Relaxed structures: PbSO3

A uniaxial stress strained PbSO3 along [001]. Positive strain is tensile. The atoms and the rest of the lattice relaxed, so that the only stress is the imposed one.

PbSO3 (P21/m), -2% uniaxial strain along [001], relaxed in PBEsol (Quantum ESPRESSO):
{"group": "P2_1/m", "cell": {"a": 4.487, "b": 5.335, "c": 6.177, "beta": 104.86}, "sites": [["O", "2e", 0.2663, 0.75, 0.8661], ["O", "4f", 0.1962, 0.023, 0.324], ["Pb", "2e", 0.3487, 0.25, 0.7248], ["S", "2e", 0.0857, 0.25, 0.1697]]}

PbSO3 (P21/m), -1% uniaxial strain along [001], relaxed in PBEsol (Quantum ESPRESSO):
{"group": "P2_1/m", "cell": {"a": 4.481, "b": 5.327, "c": 6.24, "beta": 105.28}, "sites": [["O", "2e", 0.2672, 0.75, 0.8677], ["O", "4f", 0.1965, 0.0228, 0.3242], ["Pb", "2e", 0.3491, 0.25, 0.7242], ["S", "2e", 0.0862, 0.25, 0.1703]]}

PbSO3 (P21/m), +1% uniaxial strain along [001], relaxed in PBEsol (Quantum ESPRESSO):
{"group": "P2_1/m", "cell": {"a": 4.472, "b": 5.311, "c": 6.366, "beta": 106.12}, "sites": [["O", "2e", 0.2703, 0.75, 0.8702], ["O", "4f", 0.1959, 0.0224, 0.3247], ["Pb", "2e", 0.3508, 0.25, 0.7228], ["S", "2e", 0.0856, 0.25, 0.1718]]}

PbSO3 (P21/m), +2% uniaxial strain along [001], relaxed in PBEsol (Quantum ESPRESSO):
{"group": "P2_1/m", "cell": {"a": 4.469, "b": 5.303, "c": 6.429, "beta": 106.58}, "sites": [["O", "2e", 0.2722, 0.75, 0.8714], ["O", "4f", 0.1954, 0.0222, 0.3248], ["Pb", "2e", 0.352, 0.25, 0.7221], ["S", "2e", 0.0849, 0.25, 0.1724]]}

PbSO3 (P21/m), +2% uniaxial strain along [001], other dimensions held, relaxed in PBEsol (Quantum ESPRESSO):
{"group": "P2_1/m", "cell": {"a": 4.483, "b": 5.318, "c": 6.429, "beta": 106.0}, "sites": [["O", "2e", 0.2689, 0.75, 0.8704], ["O", "4f", 0.195, 0.0228, 0.3253], ["Pb", "2e", 0.3529, 0.25, 0.7219], ["S", "2e", 0.0863, 0.25, 0.1733]]}
